Trigonal CdB2ZrO6 from first principles

The starting structure is that of InBO3 (R-3c), with In replaced by equal parts of Cd and Zr in one ordered arrangement.

GPAW relaxed the cell in PBE, with GPAW's PBE PAW data sets, plane waves to 800 eV, Gaussian smearing of 0.02 eV. That geometry also served for the hybrid HSE06@PBE (GPAW) and r2SCAN+rVV10 (VASP). A copy was also relaxed with the machine-learned potential MACE-MPA-0.

Computing times, on virtual CPUs of a shared server
Method | k-points | One run
PBE (GPAW) | 6×6×6 | 4 min on 2 CPUs
r2SCAN+rVV10 (VASP) | 6×6×6 | not given
HSE06@PBE (GPAW) | 4×4×4 | 5.6 min on 4 CPUs
MACE-MPA-0 | n/a | under 1 s on 1 CPU
One run is the wall time to compute the 10-atom cell from scratch, at fixed geometry with those k-points, plus any analysis of its bands, orbitals and charges, which differs between methods.

data_CdB2ZrO6
_symmetry_space_group_name_H-M 'R-3'
_symmetry_Int_Tables_number 148
_cell_length_a 4.946
_cell_length_b 4.946
_cell_length_c 15.947
_cell_angle_alpha 90
_cell_angle_beta 90
_cell_angle_gamma 120
loop_
_atom_site_label
_atom_site_fract_x
_atom_site_fract_y
_atom_site_fract_z
B1 0 0 0.2454
O1 0.0296 0.2938 0.245
Zr1 0 0 0.5
Cd1 0 0 0

Zr has 6 O at 2.11 Å; Cd has 6 O at 2.37 Å; B has 3 O at 1.39 Å.

Band gap (eV): PBE gives 3.84, HSE06@PBE gives 5.50, r2SCAN+rVV10 gives 4.38
Formation energy (eV/atom): PBE gives −2.474, MACE-MPA-0 gives −2.622
Volume per atom (Å³): PBE gives 11.26, MACE-MPA-0 gives 11.43
Bulk modulus (GPa): MACE-MPA-0 gives 125
Harmonic-mean electron mass (m_e): PBE gives 0.659
Harmonic-mean hole mass (m_e): PBE gives 1.22

In PBE the gap is indirect; the valence edge is mainly O p; the conduction edge is mainly Cd s and O s.

At 0 K, MACE-MPA-0 finds no imaginary vibration in a supercell of 80 atoms.